Tetragonal Cu2ScAlS4 from first principles

Cu2ScAlS4 was built from Cu2InAlS4 (I-42m) by replacing In by Sc.

r2SCAN: meta-GGA DFT (our DFT code), gave the structure
HSE06: hybrid DFT (our DFT code), relaxed for itself
PBEsol: plane-wave DFT (our DFT code), relaxed for itself
PET-OMat-S: machine-learned potential, relaxed for itself

Computing times, on virtual CPUs of a shared AMD EPYC server
Method | k-points | One run
r2SCAN (our DFT code) | 6×6×6 | 59 s on 1 CPU
r2SCAN (VASP) | 6×6×6 | not given
PBEsol (our DFT code) | 6×6×6 | 34 s on 1 CPU
PBE0 (our DFT code) | 3×3×3 | 60 s on 1 CPU
HSE06 (our DFT code) | 3×3×3 | 57 s on 1 CPU
PET-OMat-S | n/a | under 1 s on 1 CPU
One run is the wall time to compute the 8-atom cell from scratch, at fixed geometry with those k-points, plus any analysis of its bands, orbitals and charges, which differs between methods. Semilocal runs correct the energies, forces and stresses of PBE0 (our DFT code) and HSE06 (our DFT code) for a coarse k-mesh, and a single run's time leaves them out.

The formation energy's elemental references include the S8 molecule. The HSE06 k-mesh is coarse, which can put its gap about 0.1 eV off.

Tetragonal, I-42m (No. 121), with a = 5.491 Å, c = 10.368 Å
Al 2b (0, 0, 1/2)
S 8i (0.266, 0.266, 0.1295)
Cu 4d (0, 1/2, 1/4)
Sc 2a (0, 0, 0)

Sc has 4 S at 2.46 Å; Al has 4 S at 2.26 Å; Cu has 4 S at 2.31 Å.

Property | r2SCAN | HSE06 | PBEsol | PET-OMat-S
Band gap (eV) | 1.66 | 2.69 | 1.45 | n/a
Formation energy (eV/atom) | −1.180 | −1.173 | −1.012 | −0.989
Volume per atom (Å³) | 19.54 | 19.88 | 19.09 | 19.85
Mean static permittivity | n/a | n/a | 10.8 | n/a
Bulk modulus (GPa) | n/a | n/a | 85 | 76
Harmonic-mean electron mass (m_e) | 1.143 | 1.127 | 1.064 | n/a
Harmonic-mean hole mass (m_e) | n/a | 1.17 | n/a | n/a
Mean electronic permittivity | n/a | n/a | 7.85 | n/a
Shear modulus (GPa) | n/a | n/a | 17 | 22

In r2SCAN the gap is indirect; the valence edge is mainly Cu d and S p; the conduction edge is mainly Sc d. PBE0 typically makes a semiconductor's gap 0.5 eV too wide. The hybrid PBE0 in our DFT code disagrees on the band gap, giving 3.43 eV.

At 0 K, r2SCAN finds no imaginary vibration at the zone centre.